Relaxed structures: La2TeH4

In La2TeH4, every La atom was replaced by Y, Ce or Lu. Each began in the structure of La2TeH4, and the atoms and the lattice relaxed within its symmetry.

La2TeH4 (R-3m), relaxed in AM05 (VASP):
{"group": "R-3m", "cell": {"a": 4.073, "c": 23.483}, "sites": [["H", "6c", 0, 0, 0.1356], ["H", "6c", 0, 0, 0.4349], ["La", "6c", 0, 0, 0.239], ["Te", "3a", 0, 0, 0]]}

La2TeH4 (R-3m), relaxed in mBEEF (VASP):
{"group": "R-3m", "cell": {"a": 4.126, "c": 23.971}, "sites": [["H", "6c", 0, 0, 0.1371], ["H", "6c", 0, 0, 0.4339], ["La", "6c", 0, 0, 0.2391], ["Te", "3a", 0, 0, 0]]}

La2TeH4 (R-3m), relaxed in ωB97X (VASP):
{"group": "R-3m", "cell": {"a": 4.141, "c": 24.265}, "sites": [["H", "6c", 0, 0, 0.1372], ["H", "6c", 0, 0, 0.435], ["La", "6c", 0, 0, 0.2387], ["Te", "3a", 0, 0, 0]]}

Y2TeH4 (R-3m), relaxed in AM05 (VASP):
{"group": "R-3m", "cell": {"a": 3.799, "c": 22.354}, "sites": [["H", "6c", 0, 0, 0.1373], ["H", "6c", 0, 0, 0.4352], ["Te", "3a", 0, 0, 0], ["Y", "6c", 0, 0, 0.2366]]}

Y2TeH4 (R-3m), relaxed in mBEEF (VASP):
{"group": "R-3m", "cell": {"a": 3.862, "c": 22.798}, "sites": [["H", "6c", 0, 0, 0.1386], ["H", "6c", 0, 0, 0.4346], ["Te", "3a", 0, 0, 0], ["Y", "6c", 0, 0, 0.2369]]}

Y2TeH4 (R-3m), relaxed in HSE06 (our DFT code):
{"group": "R-3m", "cell": {"a": 3.832, "c": 22.585}, "sites": [["H", "6c", 0, 0, 0.138], ["H", "6c", 0, 0, 0.4353], ["Te", "3a", 0, 0, 0], ["Y", "6c", 0, 0, 0.2366]]}

Ce2TeH4 (R-3m), spin-polarized, relaxed in AM05 (VASP):
{"group": "R-3m", "cell": {"a": 3.942, "c": 22.968}, "sites": [["Ce", "6c", 0, 0, 0.2379], ["H", "6c", 0, 0, 0.1354], ["H", "6c", 0, 0, 0.434], ["Te", "3a", 0, 0, 0]]}

Ce2TeH4 (R-3m), spin-polarized, relaxed in r2SCAN (our DFT code):
{"group": "R-3m", "cell": {"a": 4.034, "c": 23.576}, "sites": [["Ce", "6c", 0, 0, 0.2376], ["H", "6c", 0, 0, 0.1363], ["H", "6c", 0, 0, 0.4347], ["Te", "3a", 0, 0, 0]]}

Ce2TeH4 (R-3m), spin-polarized, relaxed in mBEEF (VASP):
{"group": "R-3m", "cell": {"a": 4.031, "c": 23.589}, "sites": [["Ce", "6c", 0, 0, 0.2381], ["H", "6c", 0, 0, 0.1368], ["H", "6c", 0, 0, 0.434], ["Te", "3a", 0, 0, 0]]}

Ce2TeH4 (R-3m), spin-polarized, relaxed in HSE06 (our DFT code):
{"group": "R-3m", "cell": {"a": 4.046, "c": 23.53}, "sites": [["Ce", "6c", 0, 0, 0.2385], ["H", "6c", 0, 0, 0.137], ["H", "6c", 0, 0, 0.4346], ["Te", "3a", 0, 0, 0]]}

Lu2TeH4 (R-3m), relaxed in AM05 (VASP):
{"group": "R-3m", "cell": {"a": 3.699, "c": 21.86}, "sites": [["H", "6c", 0, 0, 0.1379], ["H", "6c", 0, 0, 0.4356], ["Lu", "6c", 0, 0, 0.2356], ["Te", "3a", 0, 0, 0]]}

Lu2TeH4 (R-3m), relaxed in r2SCAN (our DFT code):
{"group": "R-3m", "cell": {"a": 3.738, "c": 22.131}, "sites": [["H", "6c", 0, 0, 0.139], ["H", "6c", 0, 0, 0.4361], ["Lu", "6c", 0, 0, 0.2355], ["Te", "3a", 0, 0, 0]]}

Lu2TeH4 (R-3m), relaxed in ωB97X (VASP):
{"group": "R-3m", "cell": {"a": 3.753, "c": 22.425}, "sites": [["H", "6c", 0, 0, 0.1395], ["H", "6c", 0, 0, 0.4362], ["Lu", "6c", 0, 0, 0.236], ["Te", "3a", 0, 0, 0]]}

Lu2TeH4 (R-3m), relaxed in HSE06 (our DFT code):
{"group": "R-3m", "cell": {"a": 3.751, "c": 22.155}, "sites": [["H", "6c", 0, 0, 0.1387], ["H", "6c", 0, 0, 0.4358], ["Lu", "6c", 0, 0, 0.2357], ["Te", "3a", 0, 0, 0]]}

Y2TeH4 (R-3m), held on the lattice of La2TeH4, relaxed in PBEsol (our DFT code):
{"group": "R-3m", "cell": {"a": 4.068, "c": 23.447}, "sites": [["H", "6c", 0, 0, 0.139], ["H", "6c", 0, 0, 0.4335], ["Te", "3a", 0, 0, 0], ["Y", "6c", 0, 0, 0.2372]]}

Y2TeH4 (R-3m), held on the lattice of La2TeH4, relaxed in AM05 (VASP):
{"group": "R-3m", "cell": {"a": 4.074, "c": 23.483}, "sites": [["H", "6c", 0, 0, 0.139], ["H", "6c", 0, 0, 0.4333], ["Te", "3a", 0, 0, 0], ["Y", "6c", 0, 0, 0.2373]]}

Y2TeH4 (R-3m), held on the lattice of La2TeH4, relaxed in r2SCAN (our DFT code):
{"group": "R-3m", "cell": {"a": 4.123, "c": 23.913}, "sites": [["H", "6c", 0, 0, 0.1405], ["H", "6c", 0, 0, 0.434], ["Te", "3a", 0, 0, 0], ["Y", "6c", 0, 0, 0.237]]}

Y2TeH4 (R-3m), held on the lattice of La2TeH4, relaxed in mBEEF (VASP):
{"group": "R-3m", "cell": {"a": 4.127, "c": 23.966}, "sites": [["H", "6c", 0, 0, 0.1412], ["H", "6c", 0, 0, 0.4334], ["Te", "3a", 0, 0, 0], ["Y", "6c", 0, 0, 0.2374]]}

Y2TeH4 (R-3m), held on the lattice of La2TeH4, relaxed in HSE06 (our DFT code):
{"group": "R-3m", "cell": {"a": 4.107, "c": 23.796}, "sites": [["H", "6c", 0, 0, 0.1401], ["H", "6c", 0, 0, 0.4337], ["Te", "3a", 0, 0, 0], ["Y", "6c", 0, 0, 0.2372]]}
